Relaxed structures: Ni4Ag3In3

One point defect at a time was put into Ni4Ag3In3: Ni vacancy (site 2 of 2); Ag vacancy (11-fold site); C interstitial. The perfect cell has 30 atoms. Its lattice was held, and the atoms relaxed.

Ni4Ag3In3 (P-3m1), relaxed in r2SCAN:
{"group": "P-3m1", "cell": {"a": 4.29, "c": 10.425}, "sites": [["Ag", "1a", 0, 0, 0], ["Ag", "2d", "1/3", "2/3", 0.3218], ["In", "1b", 0, 0, 0.5], ["In", "2d", "1/3", "2/3", 0.8222], ["Ni", "2d", "1/3", "2/3", 0.0687], ["Ni", "2d", "1/3", "2/3", 0.5706]]}

Ni4Ag3In3 (P-3m1), relaxed in PBEsol:
{"group": "P-3m1", "cell": {"a": 4.26, "c": 10.366}, "sites": [["Ag", "1a", 0, 0, 0], ["Ag", "2d", "1/3", "2/3", 0.3219], ["In", "1b", 0, 0, 0.5], ["In", "2d", "1/3", "2/3", 0.8217], ["Ni", "2d", "1/3", "2/3", 0.0687], ["Ni", "2d", "1/3", "2/3", 0.5705]]}

Ni4Ag3In3 (P-3m1), relaxed in r2SCAN+rVV10:
{"group": "P-3m1", "cell": {"a": 4.267, "c": 10.379}, "sites": [["Ag", "1a", 0, 0, 0], ["Ag", "2d", "1/3", "2/3", 0.6782], ["In", "1b", 0, 0, 0.5], ["In", "2d", "1/3", "2/3", 0.1779], ["Ni", "2d", "1/3", "2/3", 0.4292], ["Ni", "2d", "1/3", "2/3", 0.931]]}

A neutral Ni vacancy (site 2 of 2) in Ni4Ag3In3 (P-3m1), 30-atom cell, relaxed in r2SCAN:
{"group": "P31m", "cell": {"a": 7.431, "c": 10.425}, "sites": [["Ag", "1a", 0, 0, 0.6889], ["Ag", "2b", "1/3", "2/3", 0.6779], ["Ag", "3c", 0, 0.3039, 0.9887], ["Ag", "3c", 0, 0.6726, 0.3217], ["In", "1a", 0, 0, 0.1663], ["In", "2b", "1/3", "2/3", 0.1818], ["In", "3c", 0, 0.336, 0.5009], ["In", "3c", 0, 0.6489, 0.8225], ["Ni", "1a", 0, 0, 0.4351], ["Ni", "2b", "1/3", "2/3", 0.43], ["Ni", "2b", "1/3", "2/3", 0.9383], ["Ni", "3c", 0, 0.6439, 0.0686], ["Ni", "3c", 0, 0.6721, 0.5719]]}

A neutral Ni vacancy (site 2 of 2) in Ni4Ag3In3 (P-3m1), 30-atom cell, relaxed in PBEsol:
{"group": "P31m", "cell": {"a": 7.378, "c": 10.366}, "sites": [["Ag", "1a", 0, 0, 0.6879], ["Ag", "2b", "1/3", "2/3", 0.6786], ["Ag", "3c", 0, 0.3033, 0.9881], ["Ag", "3c", 0, 0.6724, 0.3218], ["In", "1a", 0, 0, 0.1661], ["In", "2b", "1/3", "2/3", 0.1826], ["In", "3c", 0, 0.3356, 0.5011], ["In", "3c", 0, 0.6518, 0.8222], ["Ni", "1a", 0, 0, 0.4339], ["Ni", "2b", "1/3", "2/3", 0.4306], ["Ni", "2b", "1/3", "2/3", 0.9385], ["Ni", "3c", 0, 0.6431, 0.0686], ["Ni", "3c", 0, 0.6714, 0.5717]]}

A neutral Ni vacancy (site 2 of 2) in Ni4Ag3In3 (P-3m1), 30-atom cell, relaxed in r2SCAN+rVV10:
{"group": "P31m", "cell": {"a": 7.39, "c": 10.379}, "sites": [["Ag", "1a", 0, 0, 0.69], ["Ag", "2b", "1/3", "2/3", 0.6782], ["Ag", "3c", 0, 0.3027, 0.9877], ["Ag", "3c", 0, 0.6727, 0.3216], ["In", "1a", 0, 0, 0.1665], ["In", "2b", "1/3", "2/3", 0.182], ["In", "3c", 0, 0.3361, 0.5011], ["In", "3c", 0, 0.6498, 0.8224], ["Ni", "1a", 0, 0, 0.4351], ["Ni", "2b", "1/3", "2/3", 0.4299], ["Ni", "2b", "1/3", "2/3", 0.9381], ["Ni", "3c", 0, 0.6432, 0.0688], ["Ni", "3c", 0, 0.6722, 0.5721]]}

A neutral Ag vacancy (11-fold site) in Ni4Ag3In3 (P-3m1), 30-atom cell, relaxed in r2SCAN:
{"group": "P31m", "cell": {"a": 7.431, "c": 10.425}, "sites": [["Ag", "2b", "1/3", "2/3", 0.6799], ["Ag", "3c", 0, 0.3368, 0.9952], ["Ag", "3c", 0, 0.6654, 0.3204], ["In", "1a", 0, 0, 0.187], ["In", "2b", "1/3", "2/3", 0.1774], ["In", "3c", 0, 0.3299, 0.5065], ["In", "3c", 0, 0.6847, 0.8157], ["Ni", "1a", 0, 0, 0.4442], ["Ni", "1a", 0, 0, 0.9423], ["Ni", "2b", "1/3", "2/3", 0.4313], ["Ni", "2b", "1/3", "2/3", 0.9308], ["Ni", "3c", 0, 0.6635, 0.5677], ["Ni", "3c", 0, 0.6706, 0.0645]]}

A neutral Ag vacancy (11-fold site) in Ni4Ag3In3 (P-3m1), 30-atom cell, relaxed in PBEsol:
{"group": "P31m", "cell": {"a": 7.378, "c": 10.366}, "sites": [["Ag", "2b", "1/3", "2/3", 0.6792], ["Ag", "3c", 0, 0.3366, 0.9958], ["Ag", "3c", 0, 0.6657, 0.3207], ["In", "1a", 0, 0, 0.1875], ["In", "2b", "1/3", "2/3", 0.1776], ["In", "3c", 0, 0.3307, 0.5058], ["In", "3c", 0, 0.6837, 0.8157], ["Ni", "1a", 0, 0, 0.4447], ["Ni", "1a", 0, 0, 0.9421], ["Ni", "2b", "1/3", "2/3", 0.4308], ["Ni", "2b", "1/3", "2/3", 0.9302], ["Ni", "3c", 0, 0.6642, 0.5678], ["Ni", "3c", 0, 0.6706, 0.0649]]}

A neutral Ag vacancy (11-fold site) in Ni4Ag3In3 (P-3m1), 30-atom cell, relaxed in r2SCAN+rVV10:
{"group": "P31m", "cell": {"a": 7.39, "c": 10.379}, "sites": [["Ag", "2b", "1/3", "2/3", 0.6797], ["Ag", "3c", 0, 0.337, 0.9954], ["Ag", "3c", 0, 0.6656, 0.3204], ["In", "1a", 0, 0, 0.1873], ["In", "2b", "1/3", "2/3", 0.1772], ["In", "3c", 0, 0.3307, 0.5064], ["In", "3c", 0, 0.6857, 0.8155], ["Ni", "1a", 0, 0, 0.4449], ["Ni", "1a", 0, 0, 0.9419], ["Ni", "2b", "1/3", "2/3", 0.4308], ["Ni", "2b", "1/3", "2/3", 0.93], ["Ni", "3c", 0, 0.6645, 0.568], ["Ni", "3c", 0, 0.6708, 0.0649]]}

A neutral C interstitial in Ni4Ag3In3 (P-3m1), 30-atom cell, relaxed in r2SCAN:
31
Lattice="6.435 3.7153 0 0 -7.4305 0 0 0 -10.4254" pbc="T T T"
Ag 2.068 -3.841 -10.179
Ag 4.376 0.156 -10.179
C 0.415 -0.222 -10.12
Ni 5.112 -4.383 -9.584
Ni 6.368 -2.209 -9.584
Ni 1.979 -1.125 -9.575
In 0.055 -2.634 -8.387
In 4.049 -2.32 -8.405
In 2.324 1.296 -8.387
Ag 4.351 -4.892 -6.99
Ag 6.427 -1.296 -6.99
Ag 2.084 -1.186 -6.89
Ni 2.203 -6.111 -5.783
Ni 4.249 -2.436 -5.827
Ni 6.409 1.174 -5.783
In 6.43 -3.695 -5.353
In 2.144 -3.676 -5.017
In 4.271 0.008 -5.017
Ni 0.008 -5.007 -4.325
Ni 4.355 -4.908 -4.325
Ni 2.042 -1.162 -4.304
Ag 4.221 -2.42 -3.291
Ag 2.235 -6.082 -3.199
Ag 6.4 1.132 -3.199
Ag 6.41 -3.683 -2.459
In 2.378 -1.355 -1.724
In 4.066 -5.012 -1.524
In 6.389 -0.989 -1.524
Ni 4.342 -2.49 -0.585
Ni 0.117 -1.958 -0.554
Ni 1.769 0.904 -0.554

A neutral C interstitial in Ni4Ag3In3 (P-3m1), 30-atom cell, relaxed in PBEsol:
31
Lattice="6.3898 3.6892 0 0 -7.3783 0 0 0 -10.3656" pbc="T T T"
Ag 2.066 -3.8 -10.129
C 0.386 -0.206 -10.081
Ag 4.339 0.137 -10.129
Ni 5.057 -4.368 -9.51
Ni 6.326 -2.17 -9.51
Ni 1.943 -1.104 -9.51
In 4.01 -2.298 -8.361
In 0.051 -2.647 -8.348
In 2.333 1.305 -8.348
Ag 4.332 -4.857 -6.937
Ag 6.387 -1.297 -6.937
Ag 2.061 -1.172 -6.851
Ni 2.191 -6.071 -5.754
Ni 4.215 -2.416 -5.8
Ni 6.368 1.164 -5.754
In 6.384 -3.668 -5.324
In 2.131 -3.653 -4.983
In 4.244 0.008 -4.983
Ni 0.01 -4.978 -4.287
Ni 4.331 -4.872 -4.287
Ni 2.024 -1.151 -4.275
Ag 4.189 -2.401 -3.276
Ag 2.218 -6.048 -3.186
Ag 6.362 1.13 -3.186
Ag 6.361 -3.655 -2.434
In 2.366 -1.349 -1.705
In 4.033 -4.991 -1.519
In 6.354 -0.971 -1.519
Ni 4.341 -2.489 -0.598
Ni 0.107 -1.948 -0.559
Ni 1.756 0.908 -0.559

A neutral C interstitial in Ni4Ag3In3 (P-3m1), 30-atom cell, relaxed in r2SCAN+rVV10:
31
Lattice="6.4004 3.6952 0 0 -7.3905 0 0 0 -10.3788" pbc="T T T"
Ag 2.067 -3.815 -10.134
C 0.4 -0.213 -10.078
Ag 4.352 0.144 -10.134
Ni 5.071 -4.371 -9.531
Ni 6.336 -2.18 -9.531
Ni 1.961 -1.115 -9.528
In 0.055 -2.638 -8.356
In 4.023 -2.305 -8.37
In 2.328 1.297 -8.356
Ag 4.335 -4.864 -6.955
Ag 6.395 -1.296 -6.955
Ag 2.065 -1.175 -6.862
Ni 2.193 -6.079 -5.763
Ni 4.222 -2.42 -5.805
Ni 6.376 1.166 -5.763
In 6.394 -3.674 -5.326
In 2.132 -3.657 -4.995
In 4.248 0.009 -4.995
Ni 0.007 -4.981 -4.297
Ni 4.332 -4.88 -4.297
Ni 2.03 -1.154 -4.282
Ag 4.197 -2.405 -3.278
Ag 2.22 -6.053 -3.188
Ag 6.367 1.13 -3.188
Ag 6.371 -3.661 -2.438
In 2.367 -1.349 -1.711
In 4.041 -4.996 -1.52
In 6.362 -0.976 -1.52
Ni 4.334 -2.485 -0.592
Ni 0.111 -1.955 -0.556
Ni 1.764 0.908 -0.556
